Relaxed structures: MoTaO4

In MoTaO4, a fraction x of the Ta atoms was replaced by Nb. Every composition used one cell of 12 atoms with 2 of these sites, and the atoms and the lattice relaxed.

MoTaO4 (P-421m), relaxed in LDA (VASP):
{"group": "P-42_1m", "cell": {"a": 4.872, "c": 5.616}, "sites": [["Mo", "2c", 0, 0.5, 0.3854], ["O", "4e", 0.209, 0.709, 0.1222], ["O", "4e", 0.2182, 0.7182, 0.6184], ["Ta", "2c", 0, 0.5, 0.8597]]}
